Relaxed structures: Sc3Ni4Ge2Si2

One point defect at a time was put into Sc3Ni4Ge2Si2: Ge-on-Si antisite; Si-on-Ge antisite. The perfect cell has 33 atoms. Its lattice was held, and the atoms relaxed.

Sc3Ni4Ge2Si2 (Immm), relaxed in r2SCAN+rVV10:
{"group": "Immm", "cell": {"a": 3.821, "b": 6.467, "c": 12.747}, "sites": [["Ge", "4h", 0, 0.1968, 0.5], ["Ni", "8l", 0, 0.3038, 0.3185], ["Sc", "2a", 0, 0, 0], ["Sc", "4j", 0, 0.5, 0.1273], ["Si", "4i", 0, 0, 0.2192]]}

A neutral Ge-on-Si antisite in Sc3Ni4Ge2Si2 (Immm), 33-atom cell, relaxed in r2SCAN:
33
Lattice="1.9156 -3.2422 -6.3922 -1.9156 3.2422 -6.3922 7.6623 6.4844 0" pbc="T T T"
Sc 3.831 3.242 -11.156
Ni 1.962 1.292 -10.467
Ni 5.7 5.192 -10.467
Ge 0 0 -10.007
Si 1.919 3.249 -9.194
Si 5.743 3.235 -9.194
Ni 0.003 2.007 -8.687
Ni 3.832 1.972 -8.707
Ni 3.83 4.513 -8.707
Ni 7.66 4.478 -8.687
Sc 1.923 0 -8.021
Sc 5.739 6.485 -8.021
Ge 3.832 -1.275 -6.393
Ge 0 1.274 -6.394
Ge 3.832 1.274 -6.39
Sc 1.917 3.242 -6.39
Sc 5.746 3.243 -6.39
Ge 3.83 5.21 -6.39
Ge 7.662 5.21 -6.394
Ge 3.83 7.759 -6.393
Sc 1.918 0 -4.764
Sc 5.744 6.485 -4.764
Ni 0.049 1.954 -4.079
Ni 3.831 1.971 -4.071
Ni 3.832 4.513 -4.071
Ni 7.614 4.53 -4.079
Si 1.928 3.246 -3.583
Si 5.734 3.238 -3.583
Si 0 0 -2.809
Ni 1.918 1.281 -2.32
Ni 5.744 5.203 -2.32
Sc 3.831 3.242 -1.623
Sc 0 0 -0.032

A neutral Ge-on-Si antisite in Sc3Ni4Ge2Si2 (Immm), 33-atom cell, relaxed in PBEsol:
33
Lattice="1.9032 -3.2284 -6.3513 -1.9032 3.2284 -6.3513 7.6127 6.4569 0" pbc="T T T"
Sc 3.806 3.228 -11.091
Ni 1.948 1.286 -10.405
Ni 5.665 5.171 -10.405
Ge 0 0 -9.945
Si 1.907 3.236 -9.132
Si 5.706 3.221 -9.132
Ni 0.003 1.995 -8.627
Ni 3.807 1.963 -8.646
Ni 3.806 4.494 -8.646
Ni 7.61 4.462 -8.627
Sc 1.91 -0.001 -7.963
Sc 5.703 6.458 -7.963
Ge 3.808 -1.275 -6.352
Ge 0 1.274 -6.352
Ge 7.612 5.183 -6.352
Ge 3.805 7.732 -6.352
Ge 3.807 1.274 -6.349
Sc 1.905 3.228 -6.349
Sc 5.708 3.229 -6.349
Ge 3.806 5.183 -6.349
Sc 1.906 -0.002 -4.74
Sc 5.707 6.459 -4.74
Ni 0.047 1.946 -4.059
Ni 3.806 1.962 -4.052
Ni 3.807 4.495 -4.052
Ni 7.566 4.511 -4.059
Si 1.916 3.232 -3.562
Si 5.697 3.224 -3.562
Si 0 0 -2.789
Ni 1.905 1.275 -2.3
Ni 5.708 5.181 -2.3
Sc 3.806 3.228 -1.607
Sc 0 0 -0.031

A neutral Ge-on-Si antisite in Sc3Ni4Ge2Si2 (Immm), 33-atom cell, relaxed in r2SCAN+rVV10:
33
Lattice="1.9105 -3.2336 -6.3735 -1.9105 3.2336 -6.3735 7.6421 6.4673 0" pbc="T T T"
Sc 3.821 3.234 -11.124
Ni 1.956 1.288 -10.438
Ni 5.686 5.179 -10.438
Ge 0 0 -9.979
Si 1.914 3.241 -9.165
Si 5.728 3.227 -9.165
Ni 0.003 2 -8.66
Ni 3.822 1.966 -8.68
Ni 3.82 4.501 -8.68
Ni 7.639 4.467 -8.66
Sc 1.918 0 -7.996
Sc 5.724 6.468 -7.996
Ge 3.822 -1.272 -6.374
Ge 0 1.271 -6.375
Ge 3.822 1.271 -6.371
Sc 1.912 3.233 -6.371
Sc 5.731 3.234 -6.371
Ge 3.82 5.196 -6.371
Ge 7.642 5.196 -6.375
Ge 3.82 7.739 -6.374
Sc 1.913 -0.001 -4.751
Sc 5.729 6.468 -4.751
Ni 0.048 1.949 -4.069
Ni 3.821 1.966 -4.062
Ni 3.822 4.502 -4.062
Ni 7.595 4.518 -4.069
Si 1.923 3.237 -3.575
Si 5.719 3.23 -3.575
Si 0 0 -2.799
Ni 1.913 1.278 -2.312
Ni 5.729 5.19 -2.312
Sc 3.821 3.234 -1.618
Sc 0 0 -0.031

A neutral Si-on-Ge antisite in Sc3Ni4Ge2Si2 (Immm), 33-atom cell, relaxed in r2SCAN:
33
Lattice="1.9156 -3.2422 -6.3922 -1.9156 3.2422 -6.3922 7.6623 6.4844 0" pbc="T T T"
Sc 3.83 3.243 -11.156
Ni 1.911 1.27 -10.46
Ni 5.748 5.217 -10.462
Si 0.001 0.008 -9.976
Si 1.913 3.238 -9.194
Si 5.748 3.245 -9.198
Ni 3.833 1.969 -8.717
Ni 3.83 4.514 -8.715
Ni 7.667 4.52 -8.721
Ni -0.001 1.966 -8.647
Sc 1.915 0.002 -8.021
Sc 5.748 6.486 -8.014
Ge 3.83 -1.272 -6.392
Si 0.001 1.246 -6.392
Ge 3.83 1.279 -6.392
Sc -1.903 3.231 -6.392
Sc 1.897 3.227 -6.392
Sc 5.754 3.247 -6.392
Ge 3.825 5.203 -6.392
Ge 7.669 5.232 -6.392
Ge 3.832 7.759 -6.392
Sc 1.915 0.002 -4.764
Sc 5.748 6.486 -4.77
Ni -0.001 1.966 -4.138
Ni 3.833 1.969 -4.067
Ni 3.83 4.514 -4.07
Ni 7.667 4.52 -4.064
Si 1.913 3.238 -3.59
Si 5.748 3.245 -3.586
Si 0.001 0.008 -2.808
Ni 1.911 1.27 -2.324
Ni 5.748 5.217 -2.322
Sc 3.83 3.243 -1.629

A neutral Si-on-Ge antisite in Sc3Ni4Ge2Si2 (Immm), 33-atom cell, relaxed in PBEsol:
33
Lattice="1.9032 -3.2284 -6.3513 -1.9032 3.2284 -6.3513 7.6127 6.4569 0" pbc="T T T"
Sc 3.805 3.229 -11.091
Ni 1.9 1.266 -10.4
Ni 5.711 5.194 -10.402
Si 0.001 0.008 -9.914
Si 1.901 3.225 -9.133
Si 5.711 3.231 -9.137
Ni 3.808 1.96 -8.655
Ni 3.805 4.495 -8.653
Ni 7.616 4.501 -8.658
Ni -0.002 1.958 -8.59
Sc 1.903 0.003 -7.963
Sc 5.711 6.458 -7.957
Ge 3.805 -1.272 -6.351
Si 0 1.247 -6.351
Ge 3.805 1.279 -6.351
Sc -1.89 3.216 -6.351
Sc 1.883 3.213 -6.351
Sc 5.717 3.234 -6.351
Ge 3.799 5.174 -6.351
Ge 7.621 5.203 -6.351
Ge 3.807 7.731 -6.351
Sc 1.903 0.003 -4.74
Sc 5.711 6.458 -4.746
Ni -0.002 1.958 -4.112
Ni 3.808 1.96 -4.048
Ni 3.805 4.495 -4.049
Ni 7.616 4.501 -4.045
Si 1.901 3.225 -3.57
Si 5.711 3.231 -3.566
Si 0.001 0.008 -2.788
Ni 1.9 1.266 -2.303
Ni 5.711 5.194 -2.301
Sc 3.805 3.229 -1.612

A neutral Si-on-Ge antisite in Sc3Ni4Ge2Si2 (Immm), 33-atom cell, relaxed in r2SCAN+rVV10:
33
Lattice="1.9105 -3.2336 -6.3735 -1.9105 3.2336 -6.3735 7.6421 6.4673 0" pbc="T T T"
Sc 3.82 3.234 -11.124
Ni 1.907 1.267 -10.431
Ni 5.733 5.203 -10.433
Si 0.001 0.008 -9.949
Si 1.909 3.23 -9.165
Si 5.733 3.236 -9.169
Ni 3.822 1.963 -8.689
Ni 3.82 4.502 -8.687
Ni 7.646 4.508 -8.693
Ni -0.001 1.961 -8.621
Sc 1.91 0.001 -7.996
Sc 5.732 6.469 -7.99
Ge 3.821 -1.269 -6.373
Si 0.001 1.244 -6.373
Ge 3.82 1.276 -6.373
Sc -1.899 3.224 -6.373
Sc 1.893 3.219 -6.373
Sc 5.738 3.238 -6.373
Ge 3.815 5.188 -6.373
Ge 7.648 5.217 -6.373
Ge 3.822 7.739 -6.373
Sc 1.91 0.001 -4.751
Sc 5.732 6.469 -4.757
Ni -0.001 1.961 -4.126
Ni 3.822 1.963 -4.058
Ni 3.82 4.502 -4.06
Ni 7.646 4.508 -4.054
Si 1.909 3.23 -3.582
Si 5.733 3.236 -3.578
Si 0.001 0.008 -2.798
Ni 1.907 1.267 -2.316
Ni 5.733 5.203 -2.313
Sc 3.82 3.234 -1.623
